Relaxed structures: In7P3Sb4

In In7P3Sb4, every In atom was replaced by Al or Ga. Each began in the structure of In7P3Sb4, and the atoms and the lattice relaxed within its symmetry.

Ga7P3Sb4 (Imm2), held on the lattice of In7P3Sb4, relaxed in PBE (VASP):
{"group": "Imm2", "cell": {"a": 4.491, "b": 4.491, "c": 44.316}, "sites": [["Ga", "2a", 0, 0, 0.0021], ["Ga", "2a", 0, 0, 0.1423], ["Ga", "2a", 0, 0, 0.2837], ["Ga", "2a", 0, 0, 0.4387], ["Ga", "2a", 0, 0, 0.5654], ["Ga", "2a", 0, 0, 0.7063], ["Ga", "2a", 0, 0, 0.8614], ["P", "2b", 0, 0.5, 0.5336], ["P", "2b", 0, 0.5, 0.6744], ["P", "2b", 0, 0.5, 0.9705], ["Sb", "2b", 0, 0.5, 0.1039], ["Sb", "2b", 0, 0.5, 0.2451], ["Sb", "2b", 0, 0.5, 0.4], ["Sb", "2b", 0, 0.5, 0.8226]]}
